Relaxed structures: BaCuP

One point defect at a time was put into BaCuP: Cu vacancy; Ba vacancy; H interstitial. The perfect cell has 24 atoms. Its lattice was held, and the atoms relaxed.

A neutral Cu vacancy in BaCuP (P63/mmc), 24-atom cell, relaxed in LDA (VASP):
{"group": "P-6m2", "cell": {"a": 8.18, "c": 9.152}, "sites": [["Ba", "2g", 0, 0, 0.2444], ["Ba", "6n", 0.5038, 0.0076, 0.2583], ["Cu", "1c", "1/3", "2/3", 0], ["Cu", "3j", 0.3351, 0.1676, 0], ["Cu", "3k", 0.165, 0.3301, 0.5], ["P", "1d", "1/3", "2/3", 0.5], ["P", "1e", "2/3", "1/3", 0], ["P", "3j", 0.1686, 0.3373, 0], ["P", "3k", 0.3184, 0.1592, 0.5]]}

A neutral Ba vacancy in BaCuP (P63/mmc), 24-atom cell, relaxed in LDA (VASP):
{"group": "P-3m1", "cell": {"a": 8.18, "c": 9.152}, "sites": [["Ba", "1a", 0, 0, 0], ["Ba", "3e", 0, 0.5, 0], ["Ba", "3f", 0, 0.5, 0.5], ["Cu", "2d", "1/3", "2/3", 0.2475], ["Cu", "6i", 0.1631, 0.3263, 0.7466], ["P", "2d", "1/3", "2/3", 0.7477], ["P", "6i", 0.167, 0.3339, 0.2463]]}

A neutral H interstitial in BaCuP (P63/mmc), 24-atom cell, relaxed in LDA (VASP):
{"group": "P3m1", "cell": {"a": 8.18, "c": 9.152}, "sites": [["Ba", "1c", "2/3", "1/3", 0.5015], ["Ba", "1c", "2/3", "1/3", 0.9982], ["Ba", "3d", 0.1653, 0.3306, 0.0054], ["Ba", "3d", 0.1662, 0.3324, 0.5022], ["Cu", "1a", 0, 0, 0.2666], ["Cu", "1b", "1/3", "2/3", 0.7529], ["Cu", "3d", 0.3322, 0.1661, 0.7531], ["Cu", "3d", 0.5005, 0.001, 0.2508], ["H", "1a", 0, 0, 0.4438], ["P", "1a", 0, 0, 0.7598], ["P", "1b", "1/3", "2/3", 0.2506], ["P", "3d", 0.0001, 0.5001, 0.7518], ["P", "3d", 0.3372, 0.1686, 0.2456]]}
